Relaxed structures: Sn3CGe2

Biaxial strain was applied to Sn3CGe2 in the (001) plane. Positive strain is tensile. Indices refer to the conventional cell of the ordered crystal (I-4m2). The atoms and the rest of the lattice relaxed, so that the only stress is the imposed one.

Sn3CGe2 (I-4m2), +0.75% biaxial strain in the (001) plane, relaxed in PBE (VASP):
{"group": "I-4m2", "cell": {"a": 4.142, "c": 17.583}, "sites": [["C", "2d", 0, 0.5, 0.75], ["Ge", "4f", 0, 0.5, 0.0922], ["Sn", "2a", 0, 0, 0], ["Sn", "4e", 0, 0, 0.3149]]}

Sn3CGe2 (I-4m2), +1.5% biaxial strain in the (001) plane, relaxed in PBE (VASP):
{"group": "I-4m2", "cell": {"a": 4.173, "c": 17.459}, "sites": [["C", "2d", 0, 0.5, 0.75], ["Ge", "4f", 0, 0.5, 0.0923], ["Sn", "2a", 0, 0, 0], ["Sn", "4e", 0, 0, 0.3149]]}

Sn3CGe2 (I-4m2), +2.25% biaxial strain in the (001) plane, relaxed in PBE (VASP):
{"group": "I-4m2", "cell": {"a": 4.204, "c": 17.335}, "sites": [["C", "2d", 0, 0.5, 0.75], ["Ge", "4f", 0, 0.5, 0.0923], ["Sn", "2a", 0, 0, 0], ["Sn", "4e", 0, 0, 0.3147]]}

Sn3CGe2 (I-4m2), +2.25% biaxial strain in the (001) plane, other dimensions held, relaxed in PBE (VASP):
{"group": "I-4m2", "cell": {"a": 4.204, "c": 17.705}, "sites": [["C", "2d", 0, 0.5, 0.75], ["Ge", "4f", 0, 0.5, 0.0921], ["Sn", "2a", 0, 0, 0], ["Sn", "4e", 0, 0, 0.3151]]}
